Computed properties of Cu10AgAu (C2/m)

Cu10AgAu was modelled from Pd5Au (Cmmm) by replacing Pd by Cu, then replacing 50% of the Au by Ag in an ordered pattern.

How was it computed?
r2SCAN: meta-GGA DFT, gave the structure
HSE06: hybrid DFT, relaxed for itself
PBEsol: plane-wave DFT, relaxed for itself

Computing times, on virtual CPUs of a shared AMD EPYC server
Method | k-points | One run
r2SCAN | 6×6×6 | 2.5 min on 1 CPU
PBEsol | 6×6×6 | 84 s on 1 CPU
r2SCAN+SOC | 6×6×6 | 2 min on 6 CPUs
HSE06 | 6×6×6 | 1.9 min on 8 CPUs
One run is the wall time to compute the 12-atom cell from scratch, at fixed geometry with those k-points, plus any analysis of its bands, orbitals and charges, which differs between methods.

HSE06 tends to make a metal's bands too wide and its moments too large, so a GGA is often nearer to measurement. The density of states is a broadened average over interpolated bands, and can be 20% or more from the value at the Fermi level itself.

Where are the atoms?
{"space_group": "C2/m (No. 12)", "abc_angstrom": [7.399, 7.408, 5.762], "angles": [90, 108.52, 90], "sites": [["Cu", "4e", 0.25, 0.25, 0], ["Cu", "8j", 0.0864, 0.2501, 0.3451], ["Cu", "4i", 0.1634, 0, 0.6532], ["Cu", "4i", 0.3359, 0, 0.3434], ["Ag", "2a", 0, 0, 0], ["Au", "2b", 0, 0.5, 0]]}

What does the calculation predict?
Property | r2SCAN | HSE06 | PBEsol
Formation energy (eV/atom) | 0.025 | 0.003 | 0.018
Volume per atom (Å³) | 12.48 | 12.97 | 12.29
Bulk modulus (GPa) | n/a | n/a | 164
Density of states within 0.4 eV of E_F (states/eV per atom) | 0.29 | 0.24 | 0.31
Shear modulus (GPa) | n/a | n/a | 52
Debye temperature from elasticity (K) | n/a | n/a | 323

It has no band gap in r2SCAN. It has none in HSE06 either. The force field EAM disagrees on the shear modulus, giving 21 GPa.

What is known of its stability?
At 0 K, r2SCAN finds no imaginary vibration at the zone centre. In r2SCAN it is unstable against its elements.